Crystal record: SrZrPt2 (P4/mmm)

The starting structure is a calculated one from the Alexandria database (agm003184236).

r2SCAN: meta-GGA DFT (our DFT code), gave the structure
PBEsol: plane-wave DFT (our DFT code), relaxed for itself
PET-MAD-S 1.6: machine-learned potential, relaxed for itself
HISS: hybrid DFT (our DFT code), at the r2SCAN geometry

Computing times, on virtual CPUs of a shared AMD EPYC server
Method | k-points | One run
r2SCAN (our DFT code) | 11×11×5 | 36 s on 1 CPU
r2SCAN (VASP) | 11×11×5 | not given
PBEsol (our DFT code) | 11×11×5 | 27 s on 1 CPU
r2SCAN+SOC (our DFT code) | 11×11×5 | 82 s on 1 CPU
rMS-RPBEl (VASP) | 11×11×5 | not given
HSE06 (our DFT code) | 10×10×5 | 62 s on 4 CPUs
HISS (our DFT code) | 10×10×5 | 64 s on 4 CPUs
PET-MAD-S 1.6 | n/a | under 1 s on 1 CPU
One run is the wall time to compute the 4-atom cell from scratch, at fixed geometry with those k-points, plus any analysis of its bands, orbitals and charges, which differs between methods.

The Fermi velocity is from interpolated bands, which at times puts it 10 to 20% too low. HISS tends to make a metal's bands too wide and its moments too large, so a GGA is often nearer to measurement. HISS is a doubly range-separated hybrid on PBE, with exact exchange only at middle range. The density of states is a broadened average over interpolated bands, and can be 20% or more from the value at the Fermi level itself.

Property | r2SCAN | PBEsol | PET-MAD-S 1.6 | HISS
Formation energy (eV/atom) | −0.995 | −0.881 | −1.014 | n/a
Volume per atom (Å³) | 21.77 | 21.18 | 21.84 | n/a
Bulk modulus (GPa) | n/a | 98 | 89 | n/a
Density of states at E_F (states/eV per atom) | 0.52 | 0.55 | n/a | 0.49
Shear modulus (GPa) | n/a | 38 | 36 | n/a
Debye temperature from elasticity (K) | n/a | 223 | 216 | n/a
Highest phonon at Γ (cm⁻¹) | n/a | 195 | 188 | n/a
Mean Fermi velocity (10⁵ m/s) | 5.0 | 4.8 | n/a | 5.5

It has no band gap in r2SCAN. It has none in HSE06 or HISS either.

At 0 K, PBEsol finds no imaginary vibration at the zone centre.

data_SrZrPt2
_symmetry_space_group_name_H-M 'P4/mmm'
_symmetry_Int_Tables_number 123
_cell_length_a 3.418
_cell_length_b 3.418
_cell_length_c 7.451
_cell_angle_alpha 90
_cell_angle_beta 90
_cell_angle_gamma 90
loop_
_atom_site_label
_atom_site_fract_x
_atom_site_fract_y
_atom_site_fract_z
Sr1 0 0 0
Zr1 0 0 0.5
Pt1 0.5 0.5 0.3062